Relaxed structures: CoGa2Al6

Films of CoGa2Al6 with (001) faces were cut to different thicknesses. Each has the bulk's composition, and bare surfaces. Indices refer to the conventional cell of the ordered crystal (Immm). On the cubic axes of the simpler crystal in which Co and Ga aren't told apart, (001) is of the type {110}. The in-plane lattice was held at the bulk's, and all atoms relaxed.

CoGa2Al6 (Immm), relaxed in PBEsol:
{"group": "Immm", "cell": {"a": 4.117, "b": 5.942, "c": 12.451}, "sites": [["Al", "4h", 0, 0.2775, 0.5], ["Al", "8l", 0, 0.2344, 0.1535], ["Co", "2a", 0, 0, 0], ["Ga", "4i", 0, 0, 0.3326]]}

CoGa2Al6 (Immm), relaxed in r2SCAN+rVV10:
{"group": "Immm", "cell": {"a": 4.104, "b": 5.941, "c": 12.44}, "sites": [["Al", "4h", 0, 0.2776, 0.5], ["Al", "8l", 0, 0.2337, 0.1535], ["Co", "2a", 0, 0, 0], ["Ga", "4i", 0, 0, 0.3326]]}

The (001) surface of CoGa2Al6 (Immm), 6.2 Å film, relaxed in r2SCAN:
9
Lattice="4.1117 0 0 0 5.9531 0 0 0 17.1641" pbc="T T F"
Ga 0 0 6.339
Al 2.056 1.476 6.776
Al 2.056 4.477 6.776
Al 0 1.61 8.582
Co 2.056 2.977 8.582
Al 0 4.343 8.582
Al 2.056 1.476 10.388
Al 2.056 4.477 10.388
Ga 0 0 10.825

The (001) surface of CoGa2Al6 (Immm), 6.2 Å film, relaxed in PBEsol:
9
Lattice="4.1168 0 0 0 5.9416 0 0 0 17.1641" pbc="T T F"
Ga 0 0 6.312
Al 2.058 1.479 6.768
Al 2.058 4.463 6.768
Al 0 1.596 8.582
Co 2.058 2.971 8.582
Al 0 4.346 8.582
Al 2.058 1.479 10.397
Al 2.058 4.463 10.397
Ga 0 0 10.853

The (001) surface of CoGa2Al6 (Immm), 6.2 Å film, relaxed in r2SCAN+rVV10:
9
Lattice="4.1028 0 0 0 5.9424 0 0 0 17.1641" pbc="T T F"
Ga 0 0 6.342
Al 2.051 1.478 6.772
Al 2.051 4.465 6.772
Al 0 1.605 8.582
Co 2.051 2.971 8.582
Al 0 4.338 8.582
Al 2.051 1.478 10.392
Al 2.051 4.465 10.392
Ga 0 0 10.822

The (001) surface of CoGa2Al6 (Immm), 12.4 Å film, relaxed in r2SCAN:
18
Lattice="4.1117 0 0 0 5.9531 0 0 0 23.3839" pbc="T T F"
Ga 0 0 6.325
Al 2.056 1.49 6.725
Al 2.056 4.463 6.725
Al 0 1.625 8.533
Co 2.056 2.977 8.531
Al 0 4.329 8.533
Al 2.056 1.601 10.455
Al 2.056 4.352 10.455
Ga 0 0 10.698
Ga 2.056 2.977 12.686
Al 0 1.376 12.928
Al 0 4.578 12.928
Co 0 0 14.853
Al 2.056 1.352 14.851
Al 2.056 4.601 14.851
Al 0 1.486 16.659
Al 0 4.467 16.659
Ga 2.056 2.977 17.059

The (001) surface of CoGa2Al6 (Immm), 12.4 Å film, relaxed in PBEsol:
18
Lattice="4.1168 0 0 0 5.9416 0 0 0 23.3839" pbc="T T F"
Ga 0 0 6.302
Al 2.058 1.502 6.714
Al 2.058 4.44 6.714
Al 0 1.617 8.533
Co 2.058 2.971 8.535
Al 0 4.324 8.533
Al 2.058 1.595 10.458
Al 2.058 4.347 10.458
Ga 0 0 10.699
Ga 2.058 2.971 12.685
Al 0 1.376 12.926
Al 0 4.565 12.926
Co 0 0 14.849
Al 2.058 1.354 14.85
Al 2.058 4.588 14.85
Al 0 1.469 16.67
Al 0 4.473 16.67
Ga 2.058 2.971 17.082

The (001) surface of CoGa2Al6 (Immm), 12.4 Å film, relaxed in r2SCAN+rVV10:
18
Lattice="4.1028 0 0 0 5.9424 0 0 0 23.3839" pbc="T T F"
Ga 0 0 6.33
Al 2.051 1.493 6.725
Al 2.051 4.449 6.725
Al 0 1.619 8.539
Co 2.051 2.971 8.538
Al 0 4.323 8.539
Al 2.051 1.597 10.461
Al 2.051 4.345 10.461
Ga 0 0 10.698
Ga 2.051 2.971 12.686
Al 0 1.374 12.923
Al 0 4.568 12.923
Co 0 0 14.846
Al 2.051 1.352 14.845
Al 2.051 4.59 14.845
Al 0 1.478 16.658
Al 0 4.464 16.658
Ga 2.051 2.971 17.054

The (001) surface of CoGa2Al6 (Immm), 18.7 Å film, relaxed in r2SCAN:
27
Lattice="4.1117 0 0 0 5.9531 0 0 0 29.6037" pbc="T T F"
Ga 0 0 6.31
Al 2.056 1.483 6.734
Al 2.056 4.47 6.734
Al 0 1.627 8.53
Co 2.056 2.977 8.541
Al 0 4.326 8.53
Al 2.056 1.588 10.45
Al 2.056 4.365 10.45
Ga 0 0 10.671
Ga 2.056 2.977 12.706
Al 0 1.383 12.885
Al 0 4.57 12.885
Co 0 0 14.802
Al 2.056 1.322 14.802
Al 2.056 4.631 14.802
Al 0 1.383 16.719
Al 0 4.57 16.719
Ga 2.056 2.977 16.897
Ga 0 0 18.933
Al 2.056 1.588 19.153
Al 2.056 4.365 19.153
Al 0 1.627 21.074
Co 2.056 2.977 21.063
Al 0 4.326 21.074
Al 2.056 1.483 22.869
Al 2.056 4.47 22.869
Ga 0 0 23.293

The (001) surface of CoGa2Al6 (Immm), 18.7 Å film, relaxed in PBEsol:
27
Lattice="4.1168 0 0 0 5.9416 0 0 0 29.6037" pbc="T T F"
Ga 0 0 6.297
Al 2.058 1.491 6.731
Al 2.058 4.45 6.731
Al 0 1.619 8.538
Al 0 4.322 8.538
Co 2.058 2.971 8.55
Al 2.058 1.582 10.46
Al 2.058 4.36 10.46
Ga 0 0 10.675
Ga 2.058 2.971 12.709
Al 0 1.386 12.886
Al 0 4.556 12.886
Co 0 0 14.802
Al 2.058 1.322 14.802
Al 2.058 4.619 14.802
Al 0 1.386 16.718
Al 0 4.556 16.718
Ga 2.058 2.971 16.894
Ga 0 0 18.928
Al 2.058 1.582 19.144
Al 2.058 4.36 19.144
Al 0 1.619 21.066
Co 2.058 2.971 21.054
Al 0 4.322 21.066
Al 2.058 1.491 22.873
Al 2.058 4.45 22.873
Ga 0 0 23.306

The (001) surface of CoGa2Al6 (Immm), 18.7 Å film, relaxed in r2SCAN+rVV10:
27
Lattice="4.1028 0 0 0 5.9424 0 0 0 29.6037" pbc="T T F"
Ga 0 0 6.321
Al 2.051 1.486 6.739
Al 2.051 4.456 6.739
Al 0 1.622 8.541
Al 0 4.321 8.541
Co 2.051 2.971 8.553
Al 2.051 1.585 10.461
Al 2.051 4.358 10.461
Ga 0 0 10.677
Ga 2.051 2.971 12.711
Al 0 1.381 12.886
Al 0 4.561 12.886
Co 0 0 14.802
Al 2.051 1.322 14.802
Al 2.051 4.62 14.802
Al 0 1.381 16.718
Al 0 4.561 16.718
Ga 2.051 2.971 16.893
Ga 0 0 18.927
Al 2.051 1.585 19.142
Al 2.051 4.358 19.142
Al 0 1.622 21.062
Co 2.051 2.971 21.05
Al 0 4.321 21.062
Al 2.051 1.486 22.865
Al 2.051 4.456 22.865
Ga 0 0 23.283
